Relaxed structures: LiBiF6

One point defect at a time was put into LiBiF6: Li vacancy; Li interstitial. The perfect cell has 32 atoms. Its lattice was held, and the atoms relaxed.

A neutral Li vacancy in LiBiF6 (R-3), 32-atom cell, spin-polarized, relaxed in PBE (VASP):
{"group": "R-3", "cell": {"a": 10.76, "c": 14.202}, "sites": [["Bi", "3a", 0, 0, 0], ["Bi", "9e", 0, 0.5, 0], ["F", "18f", 0.0002, 0.1917, 0.2502], ["F", "18f", 0.0031, 0.6916, 0.2481], ["F", "18f", 0.0202, 0.8507, 0.4128], ["F", "18f", 0.0252, 0.1659, 0.9174], ["Li", "9d", 0, 0.5, 0.5]]}

A neutral Li interstitial in LiBiF6 (R-3), 32-atom cell, spin-polarized, relaxed in PBE (VASP):
{"group": "R3", "cell": {"a": 10.76, "c": 14.202}, "sites": [["Bi", "3a", 0, 0, 0.9841], ["Bi", "9b", 0.0019, 0.505, 0.0022], ["F", "9b", 0.0099, 0.1755, 0.2521], ["F", "9b", 0.019, 0.3485, 0.4112], ["F", "9b", 0.0224, 0.8539, 0.4212], ["F", "9b", 0.0245, 0.6714, 0.9218], ["F", "9b", 0.0267, 0.1832, 0.9088], ["F", "9b", 0.1463, 0.6676, 0.4172], ["F", "9b", 0.1591, 0.1258, 0.0933], ["F", "9b", 0.1744, 0.0301, 0.5831], ["Li", "3a", 0, 0, 0.1892], ["Li", "3a", 0, 0, 0.5037], ["Li", "9b", 0.0009, 0.4987, 0.493]]}
